TaTiVCu (Ama2)

This crystal was derived from Ti2VAu (P42/mmc) by replacing Au by Cu, then replacing 50% of the Ti by Ta in an ordered pattern.

Method
The geometry is from r2SCAN (500 eV cutoff) under symmetry constraints. Values from the hybrid HSE06, PBEsol and the machine-learned potential SevenNet-0 follow a separate relaxation.

Computing times, on virtual CPUs of a shared AMD EPYC server
Method | k-points | One run
r2SCAN | 8×8×8 | 1.8 min on 1 CPU
PBEsol | 8×8×8 | 72 s on 1 CPU
r2SCAN+D3(BJ) | 8×8×8 | 65 s on 1 CPU
HSE06 | 7×7×7 | 81 s on 6 CPUs
HSE03 | 7×7×7 | 80 s on 6 CPUs
SevenNet-0 | n/a | under 1 s on 1 CPU
One run is the wall time to compute the 8-atom cell from scratch, at fixed geometry with those k-points, plus any analysis of its bands, orbitals and charges, which differs between methods.

HSE06 tends to make a metal's bands too wide and its moments too large, so a GGA is often nearer to measurement. The density of states is a broadened average over interpolated bands, and can be 20% or more from the value at the Fermi level itself.

Structure
data_TaTiVCu
_symmetry_space_group_name_H-M 'Ama2'
_symmetry_Int_Tables_number 40
_cell_length_a 4.857
_cell_length_b 7.015
_cell_length_c 6.985
_cell_angle_alpha 90
_cell_angle_beta 90
_cell_angle_gamma 90
loop_
_atom_site_label
_atom_site_fract_x
_atom_site_fract_y
_atom_site_fract_z
Ta1 0.75 0.1243 0.129
Ti1 0.25 0.1259 0.8757
V1 0 0 0.4952
Cu1 0.25 0.2559 0.2501

Properties
Formation energy (eV/atom): r2SCAN gives 0.043, HSE06 gives 0.108, PBEsol gives 0.030, SevenNet-0 gives 0.046
Volume per atom (Å³): r2SCAN gives 14.87, HSE06 gives 14.90, PBEsol gives 14.57, SevenNet-0 gives 15.25
Bulk modulus (GPa): SevenNet-0 gives 164
Density of states within 0.4 eV of E_F (states/eV per atom): r2SCAN gives 0.99, HSE06 gives 0.67, PBEsol gives 1.06

It has no band gap in r2SCAN, and the states at the Fermi level are mainly V d and Ti d. It has none in HSE06 or HSE03 either.

Stability
At 0 K, r2SCAN finds no imaginary vibration at the zone centre. In r2SCAN it is unstable against its elements.